Crystal record: GeSb4Se4 (P-3m1)

GeSb4Se4 was modelled from GeSb4Te4 (P-3m1) by replacing Te by Se.

Method
rev-vdW-DF2: plane-wave DFT (VASP), gave the structure

Computing times, on virtual CPUs of a shared server
Method | k-points | One run
rev-vdW-DF2 (VASP) | 7×7×2 | 1.8 min on 8 CPUs
r2SCAN+rVV10 (VASP) | 7×7×2 | 2.8 min on 12 CPUs
One run is the wall time to compute the 9-atom cell from scratch, at fixed geometry with those k-points, plus any analysis of its bands, orbitals and charges, which differs between methods.

Structure
The crystal is trigonal (P-3m1). Its primitive cell in extended XYZ format, in Å:
9
Lattice="4.1206 0 0 -2.0603 3.5686 0 0 0 16.534" pbc="T T T"
Ge 0 0 0
Sb 0 2.379 9.088
Sb 2.06 1.19 7.446
Sb 2.06 1.19 13.117
Sb 0 2.379 3.417
Se 0 2.379 14.969
Se 2.06 1.19 1.565
Se 0 0 11.573
Se 0 0 4.961

Ge has 6 Se at 2.85 Å.

Properties
Property | rev-vdW-DF2
Formation energy (eV/atom) | −0.203
Volume per atom (Å³) | 27.01

It has no band gap in rev-vdW-DF2.

Stability
At 0 K, local-orbital LDA in the program CP2K finds no imaginary vibration at the zone centre.